Relaxed structures: MoMnB2

In MoMnB2, every Mn atom was replaced by Ti, V or Fe. Each began in the structure of MoMnB2, and the atoms and the lattice relaxed within its symmetry.

MoTiB2 (I41md), held on the lattice of MoMnB2, relaxed in PBE (VASP):
{"group": "I4_1md", "cell": {"a": 3.05, "c": 16.278}, "sites": [["B", "4a", 0, 0, 0.595], ["B", "4a", 0, 0, 0.9051], ["Mo", "4a", 0, 0, 0.449], ["Ti", "4a", 0, 0, 0.0509]]}
